Relaxed structures: SiSSe

In a sheet of SiSSe, one Se atom in 12 was replaced by P, As or Bi. All runs used one cell of 36 atoms, in which the atoms and the in-plane lattice relaxed.

A sheet of SiSSe, relaxed in LDA (GPAW):
36
Lattice="0 11.5919 0 -10.0389 -5.796 0 0 0 15.7572" pbc="T T F"
Se -8.366 -2.898 6.509
Se -5.019 -2.898 6.509
Se -6.693 0 6.509
Se -3.346 0 6.509
Se 0 0 6.509
Se -8.366 2.898 6.509
Se -5.019 2.898 6.509
Se -1.673 2.898 6.509
Se -6.693 5.796 6.509
Se -3.346 5.796 6.509
Se 0 5.796 6.509
Se -1.673 8.694 6.509
Si -6.693 -3.864 7.954
Si -8.366 -0.966 7.954
Si -5.019 -0.966 7.954
Si -1.673 -0.966 7.954
Si -6.693 1.932 7.954
Si -3.346 1.932 7.954
Si 0 1.932 7.954
Si -8.366 4.83 7.954
Si -5.019 4.83 7.954
Si -1.673 4.83 7.954
Si -3.346 7.728 7.954
Si 0 7.728 7.954
S -8.366 -4.83 9.249
S -6.693 -1.932 9.249
S -3.346 -1.932 9.249
S -8.366 0.966 9.249
S -5.019 0.966 9.249
S -1.673 0.966 9.249
S -6.693 3.864 9.249
S -3.346 3.864 9.249
S 0 3.864 9.249
S -5.019 6.762 9.249
S -1.673 6.762 9.249
S 0 9.66 9.249

P substituting for Se in a sheet of SiSSe, 1 in 12, relaxed in LDA (GPAW):
36
Lattice="0 11.5098 0 -9.9678 -5.7549 0 0 0 15.7572" pbc="T T F"
Se -8.31 -2.899 6.486
Se -4.983 -2.877 6.475
Se -6.645 0 6.46
Se -3.302 0.008 6.486
Se -8.324 2.891 6.486
Se -4.984 2.878 6.475
Se -1.658 2.855 6.486
Se -6.666 5.763 6.486
Se -3.323 5.755 6.46
Se 0 5.754 6.475
Se -1.644 8.646 6.486
P 0 0 6.617
Si -8.308 -0.975 7.937
Si -4.969 -0.953 7.937
Si -6.658 1.928 7.937
Si -4.999 4.802 7.937
Si -1.659 4.78 7.937
Si -3.31 7.683 7.937
Si -6.653 -3.841 7.97
Si -1.594 -0.92 7.996
Si 0 1.841 7.996
Si -3.314 1.914 7.97
Si -8.374 4.835 7.996
Si 0 7.683 7.97
S -6.63 -1.908 9.237
S -3.305 -1.908 9.234
S -8.305 0.941 9.237
S -5 0.967 9.237
S -6.663 3.847 9.234
S -3.338 3.847 9.237
S 0 3.816 9.234
S -4.968 6.722 9.237
S -1.662 6.696 9.237
S -8.256 -4.767 9.337
S -1.711 0.988 9.337
S 0 9.534 9.337

As substituting for Se in a sheet of SiSSe, 1 in 12, relaxed in LDA (GPAW):
36
Lattice="0 11.5368 0 -9.9912 -5.7684 0 0 0 15.7572" pbc="T T F"
Se -8.326 -2.894 6.493
Se -4.995 -2.884 6.488
Se -6.661 0 6.466
Se -3.322 0.005 6.493
As 0 0 6.478
Se -8.334 2.889 6.493
Se -4.996 2.884 6.488
Se -1.665 2.875 6.493
Se -6.669 5.773 6.493
Se -3.33 5.768 6.466
Se 0 5.768 6.488
Se -1.657 8.657 6.493
Si -8.326 -0.968 7.942
Si -4.99 -0.958 7.942
Si -6.666 1.926 7.942
Si -5.001 4.81 7.942
Si -1.665 4.801 7.942
Si -3.325 7.694 7.942
Si -6.67 -3.851 7.965
Si -1.626 -0.939 8.004
Si -3.321 1.917 7.965
Si 0 1.878 8.004
Si -8.365 4.829 8.004
Si 0 7.702 7.965
S -6.65 -1.914 9.241
S -3.319 -1.916 9.242
S -8.324 0.948 9.241
S -5.008 0.966 9.241
S 0 3.833 9.242
S -6.672 3.852 9.242
S -3.341 3.854 9.241
S -4.983 6.735 9.241
S -1.667 6.717 9.241
S -8.285 -4.783 9.326
S -1.706 0.985 9.326
S 0 9.567 9.326

Bi substituting for Se in a sheet of SiSSe, 1 in 12, relaxed in LDA (GPAW):
36
Lattice="0 11.5562 0 -10.0079 -5.7781 0 0 0 15.7572" pbc="T T F"
Bi 0 0 6.05
Se -8.373 -2.934 6.495
Se -5 -2.887 6.484
Se -6.672 0 6.464
Se -3.28 -0.006 6.495
Se -1.635 2.844 6.495
Se -8.362 2.94 6.495
Se -5.008 2.891 6.484
Se -6.728 5.772 6.495
Se -3.336 5.778 6.464
Se 0 5.774 6.484
Se -1.646 8.719 6.495
Si -6.675 -3.854 7.943
Si -3.333 1.924 7.943
Si 0 7.707 7.943
Si -5.021 -0.973 7.951
Si -8.341 -0.943 7.951
Si -6.654 1.917 7.951
Si -4.987 4.805 7.951
Si -1.667 4.835 7.951
Si -3.353 7.695 7.951
Si -1.693 -0.978 8.119
Si 0 1.955 8.119
Si -8.314 4.8 8.119
S -6.681 -1.925 9.231
S -8.334 0.97 9.231
S -5.001 0.954 9.231
S -3.327 3.854 9.231
S -5.007 6.733 9.231
S -1.674 6.748 9.231
S -8.325 -4.806 9.335
S -3.367 -1.944 9.285
S -1.683 0.972 9.335
S -6.641 3.834 9.285
S 0 3.887 9.285
S 0 9.613 9.335
